Relaxed structures: Cd2Zn3S4Se

One point defect at a time was put into Cd2Zn3S4Se: S vacancy (next to 1 Cd and 3 Zn); Cd vacancy (site 2 of 2); Zn-on-Cd antisite (site 2 of 2). The perfect cell has 30 atoms. Its lattice was held, and the atoms relaxed.

Cd2Zn3S4Se (Cm), relaxed in PBE (VASP):
{"group": "Cm", "cell": {"a": 6.961, "b": 4.019, "c": 16.725, "beta": 97.97}, "sites": [["Cd", "2a", 0.2311, 0.5, 0.1931], ["Cd", "2a", 0.4686, 0, 0.4077], ["S", "2a", 0.021, 0.5, 0.5624], ["S", "2a", 0.0446, 0, 0.1333], ["S", "2a", 0.2818, 0.5, 0.347], ["S", "2a", 0.3167, 0, 0.949], ["Se", "2a", 0.4181, 0.5, 0.7545], ["Zn", "2a", 0.2688, 0, 0.8067], ["Zn", "2a", 0.3685, 0.5, 0.6049], ["Zn", "2a", 0.4975, 0.5, 0.9915]]}

A neutral S vacancy (next to 1 Cd and 3 Zn) in Cd2Zn3S4Se (Cm), 30-atom cell, relaxed in PBE (VASP):
29
Lattice="0 6.961 0 6.0284 3.4805 0 -2.0095 -1.1602 -16.5633" pbc="T T T"
S 4.012 2.377 -14.365
S 0.051 2.388 -14.345
S 1.956 5.875 -14.32
Cd 4.024 6.998 -13.383
Cd -0.062 0.095 -13.26
Cd 2.056 3.571 -13.26
S 4.026 7.035 -10.848
S -0.184 0.258 -10.7
S 2.201 3.737 -10.7
Cd 1.992 1.317 -10.03
Cd 0.028 4.8 -10.026
Cd 4.023 5 -9.131
S -0.014 4.601 -7.37
S 2.016 8.079 -7.372
Zn 4.016 6.56 -6.943
Zn 1.499 3.149 -6.431
Zn 0.501 6.633 -6.43
Se 4.018 6.817 -4.292
Se 2.015 3.408 -4.082
Se -0.008 6.893 -4.079
Zn 4.02 9.092 -3.293
Zn -0.045 2.293 -3.204
Zn 2.051 5.768 -3.212
S -0.012 2.319 -0.857
S 2.015 5.786 -0.869
S 4.021 9.244 -0.92
Zn 2.031 3.462 -0.13
Zn -0.011 6.952 -0.147
Zn 4.003 6.958 -0.098

A neutral Cd vacancy (site 2 of 2) in Cd2Zn3S4Se (Cm), 30-atom cell, spin-polarized, relaxed in PBE (VASP):
29
Lattice="0 6.961 0 6.0284 3.4805 0 -2.0095 -1.1602 -16.5633" pbc="T T T"
S -0.153 2.404 -14.286
S 2.154 5.884 -14.289
S 4.015 9.107 -14.286
Cd -0.004 -0.003 -13.464
Cd 2.005 3.478 -13.464
S 4.022 6.963 -10.956
S 0.004 0.002 -10.841
S 2.013 3.483 -10.841
Cd -0.064 4.604 -9.884
Cd 4.023 4.719 -9.884
Cd 2.079 8.086 -9.884
S 2.012 1.161 -7.273
S 0.002 4.642 -7.273
S 4.021 4.642 -7.273
Zn 0.002 0.001 -6.581
Zn 2.012 3.482 -6.581
Zn 4.021 6.962 -6.574
Se 2.007 3.483 -4.066
Se 0.001 6.958 -4.066
Se 4.022 6.963 -4.062
Zn 0.002 2.315 -3.155
Zn 4.015 2.324 -3.155
Zn 2.015 5.804 -3.155
S -0.002 2.309 -0.813
S 4.008 2.324 -0.813
S 2.014 5.803 -0.812
Zn 2 3.482 -0.029
Zn -0.003 6.953 -0.029
Zn 4.022 6.963 -0.032

A neutral Zn-on-Cd antisite (site 2 of 2) in Cd2Zn3S4Se (Cm), 30-atom cell, relaxed in PBE (VASP):
30
Lattice="0 6.961 0 6.0284 3.4805 0 -2.0095 -1.1602 -16.5633" pbc="T T T"
S -0.108 2.381 -14.278
S 2.115 5.862 -14.28
S 4.018 9.157 -14.278
Cd -0.001 -0.001 -13.368
Cd 2.009 3.48 -13.368
Zn 4.017 6.96 -13.427
S 4.019 6.961 -11.024
S 0.001 0 -10.813
S 2.01 3.481 -10.813
Cd -0.044 4.615 -9.867
Cd 4.02 4.691 -9.866
Cd 2.054 8.097 -9.866
S -0.01 4.635 -7.286
S 4.02 4.653 -7.284
S 2.021 8.116 -7.284
Zn 2.01 3.482 -6.57
Zn 0.001 6.961 -6.57
Zn 4.02 6.962 -6.538
Se 2.008 3.483 -4.07
Se 0.001 6.958 -4.07
Se 4.024 6.964 -4.049
Zn 0.005 2.313 -3.181
Zn 4.016 2.329 -3.181
Zn 2.013 5.803 -3.181
S 0 2.303 -0.808
S 4.004 2.329 -0.808
S 2.02 5.807 -0.808
Zn 1.989 3.49 -0.082
Zn -0.002 6.939 -0.082
Zn 4.036 6.971 -0.084
